Relaxed structures: Nb5WC2N4

In Nb5WC2N4, one Nb atom in 10 (site 1 of 3) was replaced by Ti or Ta. All runs used one cell of 24 atoms, in which the atoms and the lattice relaxed.

Nb5WC2N4 (Imm2), relaxed in r2SCAN:
{"group": "Imm2", "cell": {"a": 2.962, "b": 17.18, "c": 5.132}, "sites": [["C", "4d", 0, 0.081, 0.6697], ["N", "4d", 0, 0.2501, 0.6662], ["N", "4d", 0, 0.4174, 0.6644], ["Nb", "2a", 0, 0, 0.3334], ["Nb", "4d", 0, 0.1662, 0.3329], ["Nb", "4d", 0, 0.3339, 0.334], ["W", "2b", 0, 0.5, 0.3318]]}

Nb5WC2N4 (Imm2), relaxed in PBEsol:
{"group": "Imm2", "cell": {"a": 2.943, "b": 17.084, "c": 5.098}, "sites": [["C", "4d", 0, 0.0812, 0.6695], ["N", "4d", 0, 0.25, 0.6663], ["N", "4d", 0, 0.4173, 0.6646], ["Nb", "2a", 0, 0, 0.3328], ["Nb", "4d", 0, 0.1663, 0.3327], ["Nb", "4d", 0, 0.3336, 0.3341], ["W", "2b", 0, 0.5, 0.3324]]}

Nb5WC2N4 (Imm2), relaxed in r2SCAN+rVV10:
{"group": "Imm2", "cell": {"a": 2.956, "b": 17.159, "c": 5.122}, "sites": [["C", "4d", 0, 0.081, 0.6697], ["N", "4d", 0, 0.2501, 0.6662], ["N", "4d", 0, 0.4174, 0.6644], ["Nb", "2a", 0, 0, 0.3333], ["Nb", "4d", 0, 0.1662, 0.3329], ["Nb", "4d", 0, 0.3338, 0.334], ["W", "2b", 0, 0.5, 0.332]]}

Nb5WC2N4 (Imm2), relaxed in HSE06:
{"group": "Imm2", "cell": {"a": 2.944, "b": 17.084, "c": 5.102}, "sites": [["C", "4d", 0, 0.0811, 0.3305], ["N", "4d", 0, 0.2501, 0.3337], ["N", "4d", 0, 0.4173, 0.3354], ["Nb", "2a", 0, 0, 0.6665], ["Nb", "4d", 0, 0.1662, 0.667], ["Nb", "4d", 0, 0.3338, 0.6661], ["W", "2b", 0, 0.5, 0.6678]]}

Ti substituting for Nb (site 1 of 3) in Nb5WC2N4 (Imm2), 1 in 10, relaxed in r2SCAN:
24
Lattice="2.9576 -0.0007 -5.1248 2.9579 0.0007 5.125 -1.4789 -8.5463 -2.5637" pbc="T T T"
W 1.482 -8.543 -5.986
Nb 1.483 -5.708 -5.974
N 1.47 -7.124 -4.279
N 1.468 -4.287 -4.268
Nb 0 -8.525 -3.419
Nb 2.957 -8.541 -3.422
Ti 0 -5.7 -3.417
Nb 2.958 -5.705 -3.42
Nb 2.957 -2.846 -3.418
C 0 -7.155 -1.7
C 2.957 -7.154 -1.692
N 0.001 -4.276 -1.719
N 2.957 -4.278 -1.71
N 2.958 -1.41 -1.721
W 1.476 -8.544 -0.861
Nb 1.475 -2.844 -0.855
Nb 4.44 -2.846 -0.854
Nb 1.474 -5.707 -0.85
N 1.487 -7.125 0.845
N 1.49 -4.285 0.856
C 1.479 -1.384 0.868
C 4.436 -1.388 0.869
Nb 2.958 -2.862 1.711
N 2.958 -1.412 3.404

Ti substituting for Nb (site 1 of 3) in Nb5WC2N4 (Imm2), 1 in 10, relaxed in PBEsol:
24
Lattice="2.9387 -0.0007 -5.0903 2.9387 0.0007 5.0903 -1.4693 -8.5 -2.5463" pbc="T T T"
W 1.472 -8.497 -5.942
Nb 1.473 -5.673 -5.933
N 1.461 -7.085 -4.249
N 1.459 -4.262 -4.24
Nb 0 -8.479 -3.399
Nb 2.939 -8.495 -3.402
Ti 0.001 -5.668 -3.397
Nb 2.939 -5.673 -3.399
Nb 2.939 -2.834 -3.394
C 0.001 -7.113 -1.689
C 2.938 -7.114 -1.682
N 0.001 -4.254 -1.707
N 2.938 -4.255 -1.699
N 2.939 -1.405 -1.708
W 1.466 -8.498 -0.852
Nb 1.466 -2.83 -0.85
Nb 1.466 -5.672 -0.843
Nb 4.412 -2.832 -0.85
N 1.477 -7.085 0.841
N 1.48 -4.26 0.85
C 1.47 -1.38 0.861
C 4.407 -1.383 0.862
Nb 2.939 -2.85 1.7
N 2.939 -1.406 3.382

Ti substituting for Nb (site 1 of 3) in Nb5WC2N4 (Imm2), 1 in 10, relaxed in r2SCAN+rVV10:
24
Lattice="2.9515 -0.0007 -5.1145 2.9518 0.0007 5.1147 -1.4759 -8.5353 -2.5585" pbc="T T T"
W 1.479 -8.532 -5.973
Nb 1.48 -5.7 -5.962
N 1.467 -7.114 -4.27
N 1.464 -4.282 -4.26
Nb 0 -8.514 -3.413
Nb 2.951 -8.53 -3.416
Ti 0 -5.692 -3.411
Nb 2.951 -5.698 -3.413
Nb 2.951 -2.843 -3.411
C 0 -7.145 -1.697
C 2.951 -7.145 -1.689
N 0.001 -4.272 -1.716
N 2.951 -4.272 -1.707
N 2.952 -1.409 -1.717
W 1.473 -8.533 -0.859
Nb 1.472 -2.84 -0.853
Nb 4.431 -2.843 -0.853
Nb 1.471 -5.699 -0.848
N 1.485 -7.115 0.844
N 1.487 -4.28 0.854
C 1.476 -1.383 0.866
C 4.427 -1.386 0.867
Nb 2.952 -2.859 1.707
N 2.952 -1.411 3.397

Ti substituting for Nb (site 1 of 3) in Nb5WC2N4 (Imm2), 1 in 10, relaxed in HSE06:
24
Lattice="2.94 -0.001 -5.0958 2.9407 0.0009 5.0962 -1.4703 -8.4966 -2.5497" pbc="T T T"
W 1.473 -8.493 -5.951
Nb 1.478 -5.673 -5.942
N 1.462 -7.08 -4.255
N 1.46 -4.263 -4.244
Nb 0 -8.476 -3.402
Nb 2.94 -8.492 -3.403
Ti 0 -5.665 -3.393
Nb 2.94 -5.672 -3.398
Nb 2.94 -2.832 -3.399
C 0 -7.11 -1.694
C 2.94 -7.108 -1.683
N 0.001 -4.253 -1.71
N 2.94 -4.255 -1.7
N 2.941 -1.404 -1.711
W 1.467 -8.494 -0.856
Nb 1.466 -2.828 -0.851
Nb 1.462 -5.671 -0.846
Nb 4.414 -2.83 -0.85
N 1.478 -7.08 0.841
N 1.481 -4.261 0.851
C 1.47 -1.378 0.861
C 4.411 -1.382 0.862
Nb 2.941 -2.847 1.7
N 2.94 -1.406 3.385

Ta substituting for Nb (site 1 of 3) in Nb5WC2N4 (Imm2), 1 in 10, relaxed in r2SCAN:
24
Lattice="2.9601 0.0003 -5.1307 2.9602 -0.0003 5.1308 -1.4801 -8.5923 -2.5649" pbc="T T T"
Nb 1.476 -5.737 -5.985
N 1.469 -7.166 -4.28
N 1.468 -4.303 -4.271
Nb 2.96 -8.591 -3.419
Ta 0 -5.736 -3.421
Nb 2.96 -5.735 -3.417
Nb 2.96 -2.856 -3.416
W 2.96 0.001 -3.429
C 0 -7.199 -1.705
C 2.96 -7.201 -1.695
N 0 -4.299 -1.726
N 2.96 -4.294 -1.712
N 2.961 -1.422 -1.722
W 1.48 -8.591 -0.863
Nb 1.484 -5.737 -0.854
Nb 1.48 -2.859 -0.857
Nb 4.44 -2.857 -0.857
Nb 1.48 -0.005 -0.854
N 1.491 -7.166 0.851
N 1.492 -4.304 0.86
C 1.479 -1.392 0.871
C 4.441 -1.389 0.87
Nb 2.96 -2.85 1.714
N 2.96 -1.42 3.409

Ta substituting for Nb (site 1 of 3) in Nb5WC2N4 (Imm2), 1 in 10, relaxed in PBEsol:
24
Lattice="2.9419 0.0003 -5.0978 2.9422 -0.0003 5.098 -1.4711 -8.5449 -2.5484" pbc="T T T"
Nb 1.468 -5.702 -5.945
N 1.462 -7.126 -4.253
N 1.461 -4.276 -4.245
Nb 2.942 -8.544 -3.401
Ta 0 -5.704 -3.4
Nb 2.942 -5.702 -3.397
Nb 2.942 -2.843 -3.394
W 2.942 0.001 -3.403
C 0 -7.157 -1.693
C 2.942 -7.158 -1.685
N 0 -4.276 -1.713
N 2.942 -4.272 -1.701
N 2.943 -1.416 -1.71
W 1.471 -8.543 -0.854
Nb 1.471 -2.844 -0.853
Nb 4.413 -2.842 -0.852
Nb 1.471 -0.005 -0.852
Nb 1.474 -5.702 -0.848
N 1.48 -7.126 0.845
N 1.481 -4.277 0.853
C 1.47 -1.387 0.865
C 4.414 -1.385 0.864
Nb 2.942 -2.838 1.704
N 2.941 -1.414 3.389

Ta substituting for Nb (site 1 of 3) in Nb5WC2N4 (Imm2), 1 in 10, relaxed in r2SCAN+rVV10:
24
Lattice="2.9541 0.0003 -5.1203 2.9542 -0.0003 5.1204 -1.4771 -8.5811 -2.5597" pbc="T T T"
Nb 1.473 -5.729 -5.972
N 1.466 -7.156 -4.272
N 1.465 -4.298 -4.263
Nb 2.954 -8.58 -3.413
Ta 0 -5.729 -3.414
Nb 2.954 -5.728 -3.411
Nb 2.954 -2.852 -3.409
W 2.954 0.001 -3.421
C 0 -7.189 -1.701
C 2.954 -7.191 -1.691
N 0 -4.294 -1.723
N 2.954 -4.288 -1.708
N 2.955 -1.42 -1.718
W 1.477 -8.579 -0.86
Nb 1.481 -5.729 -0.852
Nb 1.477 -2.855 -0.856
Nb 4.431 -2.853 -0.856
Nb 1.477 -0.005 -0.853
N 1.488 -7.156 0.849
N 1.489 -4.298 0.858
C 1.476 -1.39 0.87
C 4.432 -1.388 0.868
Nb 2.954 -2.847 1.711
N 2.954 -1.418 3.403

Ta substituting for Nb (site 1 of 3) in Nb5WC2N4 (Imm2), 1 in 10, relaxed in HSE06:
24
Lattice="2.9436 0.0004 -5.1019 2.9436 -0.0004 5.1019 -1.4718 -8.5461 -2.5503" pbc="T T T"
N 1.462 -7.129 -4.257
N 1.462 -4.277 -4.248
Nb 2.944 -8.545 -3.4
Ta 0 -5.705 -3.402
Nb 2.944 -5.704 -3.398
Nb 2.944 -2.842 -3.397
W 2.944 0 -3.408
C 0 -7.161 -1.694
C 2.944 -7.161 -1.686
N 0 -4.274 -1.714
N 2.944 -4.271 -1.702
N 2.944 -1.416 -1.712
W 1.472 -8.545 -0.856
Nb 1.472 -2.843 -0.853
Nb 4.415 -2.841 -0.852
Nb 1.475 -5.705 -0.849
Nb 4.412 -5.705 -0.849
Nb 1.472 -0.006 -0.849
N 1.481 -7.129 0.845
N 1.482 -4.278 0.854
C 1.471 -1.386 0.865
C 4.416 -1.384 0.864
Nb 2.944 -2.836 1.704
N 2.943 -1.414 3.391
